Relaxed structures: SnO2

Biaxial strain was applied to SnO2 in the (110) plane. Positive strain is tensile. The atoms and the rest of the lattice relaxed, so that the only stress is the imposed one.

SnO2 (P42/mnm), -0.75% biaxial strain in the (110) plane, relaxed in r2SCAN (VASP):
{"group": "Cmmm", "cell": {"a": 6.69, "b": 6.76, "c": 3.184}, "sites": [["O", "4h", 0.1944, 0, 0.5], ["O", "4i", 0, 0.3053, 0], ["Sn", "2a", 0, 0, 0], ["Sn", "2c", 0, 0.5, 0.5]]}

SnO2 (P42/mnm), -0.75% biaxial strain in the (110) plane, relaxed in PBEsol (VASP):
{"group": "Cmmm", "cell": {"a": 6.7, "b": 6.77, "c": 3.192}, "sites": [["O", "4h", 0.194, 0, 0.5], ["O", "4i", 0, 0.3057, 0], ["Sn", "2a", 0, 0, 0], ["Sn", "2c", 0, 0.5, 0.5]]}

SnO2 (P42/mnm), -0.75% biaxial strain in the (110) plane, relaxed in LDA (SIESTA):
{"group": "Cmmm", "cell": {"a": 6.669, "b": 6.739, "c": 3.217}, "sites": [["O", "4h", 0.1932, 0, 0.5], ["O", "4i", 0, 0.3065, 0], ["Sn", "2a", 0, 0, 0], ["Sn", "2c", 0, 0.5, 0.5]]}

SnO2 (P42/mnm), +0.75% biaxial strain in the (110) plane, relaxed in r2SCAN (VASP):
{"group": "Cmmm", "cell": {"a": 6.721, "b": 6.791, "c": 3.232}, "sites": [["O", "4g", 0.1936, 0.5, 0], ["O", "4j", 0, 0.1939, 0.5], ["Sn", "2a", 0, 0, 0], ["Sn", "2c", 0, 0.5, 0.5]]}

SnO2 (P42/mnm), +0.75% biaxial strain in the (110) plane, relaxed in PBEsol (VASP):
{"group": "Cmmm", "cell": {"a": 6.731, "b": 6.801, "c": 3.241}, "sites": [["O", "4g", 0.1932, 0.5, 0], ["O", "4j", 0, 0.1935, 0.5], ["Sn", "2a", 0, 0, 0], ["Sn", "2c", 0, 0.5, 0.5]]}

SnO2 (P42/mnm), +0.75% biaxial strain in the (110) plane, relaxed in LDA (SIESTA):
{"group": "Cmmm", "cell": {"a": 6.701, "b": 6.77, "c": 3.265}, "sites": [["O", "4g", 0.1924, 0.5, 0], ["O", "4j", 0, 0.1927, 0.5], ["Sn", "2a", 0, 0, 0], ["Sn", "2c", 0, 0.5, 0.5]]}

SnO2 (P42/mnm), +1.5% biaxial strain in the (110) plane, relaxed in r2SCAN (VASP):
{"group": "Cmmm", "cell": {"a": 6.702, "b": 6.842, "c": 3.256}, "sites": [["O", "4g", 0.1931, 0.5, 0], ["O", "4j", 0, 0.1936, 0.5], ["Sn", "2a", 0, 0, 0], ["Sn", "2c", 0, 0.5, 0.5]]}

SnO2 (P42/mnm), +1.5% biaxial strain in the (110) plane, relaxed in PBEsol (VASP):
{"group": "Cmmm", "cell": {"a": 6.712, "b": 6.851, "c": 3.265}, "sites": [["O", "4g", 0.1927, 0.5, 0], ["O", "4j", 0, 0.1932, 0.5], ["Sn", "2a", 0, 0, 0], ["Sn", "2c", 0, 0.5, 0.5]]}

SnO2 (P42/mnm), +1.5% biaxial strain in the (110) plane, relaxed in LDA (SIESTA):
{"group": "Cmmm", "cell": {"a": 6.683, "b": 6.82, "c": 3.29}, "sites": [["O", "4g", 0.1919, 0.5, 0], ["O", "4j", 0, 0.1925, 0.5], ["Sn", "2a", 0, 0, 0], ["Sn", "2c", 0, 0.5, 0.5]]}

SnO2 (P42/mnm), +1.5% biaxial strain in the (110) plane, other dimensions held, relaxed in r2SCAN (VASP):
{"group": "Cmmm", "cell": {"a": 6.74, "b": 6.842, "c": 3.256}, "sites": [["O", "4g", 0.1932, 0.5, 0], ["O", "4j", 0, 0.1935, 0.5], ["Sn", "2a", 0, 0, 0], ["Sn", "2c", 0, 0.5, 0.5]]}

SnO2 (P42/mnm), +1.5% biaxial strain in the (110) plane, other dimensions held, relaxed in PBEsol (VASP):
{"group": "Cmmm", "cell": {"a": 6.75, "b": 6.851, "c": 3.265}, "sites": [["O", "4g", 0.1927, 0.5, 0], ["O", "4j", 0, 0.1931, 0.5], ["Sn", "2a", 0, 0, 0], ["Sn", "2c", 0, 0.5, 0.5]]}

SnO2 (P42/mnm), +1.5% biaxial strain in the (110) plane, other dimensions held, relaxed in LDA (SIESTA):
{"group": "Cmmm", "cell": {"a": 6.719, "b": 6.82, "c": 3.29}, "sites": [["O", "4g", 0.1919, 0.5, 0], ["O", "4j", 0, 0.1923, 0.5], ["Sn", "2a", 0, 0, 0], ["Sn", "2c", 0, 0.5, 0.5]]}
